Relaxed structures: Ru2NbVN4

Biaxial strain was applied to Ru2NbVN4 in the (001) plane. Positive strain is tensile. Indices refer to the conventional cell of the ordered crystal (Cm). The atoms and the rest of the lattice relaxed, so that the only stress is the imposed one.

Ru2NbVN4 (Cm), unstable to distortion according to a learned potential, relaxed in PBE:
{"group": "Cm", "cell": {"a": 5.756, "b": 5.548, "c": 5.692, "beta": 118.08}, "sites": [["N", "4b", 0.4142, 0.2367, 0.3288], ["N", "4b", 0.4381, 0.2697, 0.85], ["Nb", "2a", 0.0919, 0.5, 0.6786], ["Ru", "2a", 0.0424, 0, 0.6277], ["Ru", "2a", 0.0674, 0.5, 0.167], ["V", "2a", 0.0938, 0, 0.169]]}

Ru2NbVN4 (Cm), unstable to distortion according to a learned potential, relaxed in r2SCAN:
{"group": "Cm", "cell": {"a": 5.71, "b": 5.52, "c": 5.679, "beta": 117.76}, "sites": [["N", "4b", 0.4126, 0.2364, 0.3275], ["N", "4b", 0.4397, 0.2703, 0.8521], ["Nb", "2a", 0.0919, 0.5, 0.6795], ["Ru", "2a", 0.0379, 0, 0.6221], ["Ru", "2a", 0.0722, 0.5, 0.1706], ["V", "2a", 0.0934, 0, 0.1686]]}

Ru2NbVN4 (Cm), -1.2% biaxial strain in the (001) plane, relaxed in PBE:
{"group": "Cm", "cell": {"a": 5.687, "b": 5.482, "c": 5.73, "beta": 117.36}, "sites": [["N", "4b", 0.4116, 0.238, 0.3269], ["N", "4b", 0.4396, 0.2695, 0.8523], ["Nb", "2a", 0.0915, 0.5, 0.6797], ["Ru", "2a", 0.0393, 0, 0.6225], ["Ru", "2a", 0.0744, 0.5, 0.171], ["V", "2a", 0.0922, 0, 0.1684]]}

Ru2NbVN4 (Cm), -1.2% biaxial strain in the (001) plane, relaxed in r2SCAN:
{"group": "Cm", "cell": {"a": 5.642, "b": 5.454, "c": 5.72, "beta": 117.08}, "sites": [["N", "4b", 0.4106, 0.238, 0.3253], ["N", "4b", 0.441, 0.27, 0.8545], ["Nb", "2a", 0.0915, 0.5, 0.6807], ["Ru", "2a", 0.0348, 0, 0.6179], ["Ru", "2a", 0.0787, 0.5, 0.1736], ["V", "2a", 0.092, 0, 0.1681]]}

Ru2NbVN4 (Cm), +1.2% biaxial strain in the (001) plane, relaxed in PBE:
{"group": "Cm", "cell": {"a": 5.825, "b": 5.615, "c": 5.662, "beta": 118.72}, "sites": [["N", "4b", 0.4167, 0.235, 0.3308], ["N", "4b", 0.4373, 0.2705, 0.8488], ["Nb", "2a", 0.0927, 0.5, 0.6783], ["Ru", "2a", 0.0438, 0, 0.6309], ["Ru", "2a", 0.06, 0.5, 0.162], ["V", "2a", 0.0956, 0, 0.1697]]}

Ru2NbVN4 (Cm), +1.2% biaxial strain in the (001) plane, relaxed in r2SCAN:
{"group": "Cm", "cell": {"a": 5.779, "b": 5.586, "c": 5.643, "beta": 118.44}, "sites": [["N", "4b", 0.4156, 0.2349, 0.33], ["N", "4b", 0.4385, 0.2709, 0.8503], ["Nb", "2a", 0.0927, 0.5, 0.6789], ["Ru", "2a", 0.0402, 0, 0.6264], ["Ru", "2a", 0.0635, 0.5, 0.165], ["V", "2a", 0.0954, 0, 0.1692]]}

Ru2NbVN4 (Cm), +2.4% biaxial strain in the (001) plane, relaxed in PBE:
{"group": "Cm", "cell": {"a": 5.894, "b": 5.681, "c": 5.635, "beta": 119.24}, "sites": [["N", "4b", 0.0628, 0.2281, 0.1515], ["N", "4b", 0.0812, 0.267, 0.6672], ["Nb", "2a", 0.4061, 0, 0.3213], ["Ru", "2a", 0.4469, 0, 0.8429], ["Ru", "2a", 0.4569, 0.5, 0.3683], ["V", "2a", 0.4021, 0.5, 0.8299]]}

Ru2NbVN4 (Cm), +2.4% biaxial strain in the (001) plane, relaxed in r2SCAN:
{"group": "Cm", "cell": {"a": 5.848, "b": 5.653, "c": 5.612, "beta": 119.01}, "sites": [["N", "4b", 0.0621, 0.2279, 0.1503], ["N", "4b", 0.0817, 0.267, 0.6677], ["Nb", "2a", 0.4062, 0, 0.3211], ["Ru", "2a", 0.4448, 0, 0.841], ["Ru", "2a", 0.4593, 0.5, 0.3715], ["V", "2a", 0.4022, 0.5, 0.8304]]}

Ru2NbVN4 (Cm), +2.4% biaxial strain in the (001) plane, other dimensions held, relaxed in PBE:
{"group": "Cm", "cell": {"a": 5.894, "b": 5.681, "c": 5.723, "beta": 118.65}, "sites": [["N", "4b", 0.4181, 0.2317, 0.333], ["N", "4b", 0.4388, 0.2727, 0.8496], ["Nb", "2a", 0.0937, 0.5, 0.6794], ["Ru", "2a", 0.0377, 0, 0.6256], ["Ru", "2a", 0.0569, 0.5, 0.161], ["V", "2a", 0.098, 0, 0.1688]]}

Ru2NbVN4 (Cm), +2.4% biaxial strain in the (001) plane, other dimensions held, relaxed in r2SCAN:
{"group": "Cm", "cell": {"a": 5.848, "b": 5.653, "c": 5.709, "beta": 118.32}, "sites": [["N", "4b", 0.4169, 0.2315, 0.3321], ["N", "4b", 0.4403, 0.2732, 0.8516], ["Nb", "2a", 0.0939, 0.5, 0.6801], ["Ru", "2a", 0.0332, 0, 0.62], ["Ru", "2a", 0.0606, 0.5, 0.1642], ["V", "2a", 0.0979, 0, 0.1684]]}
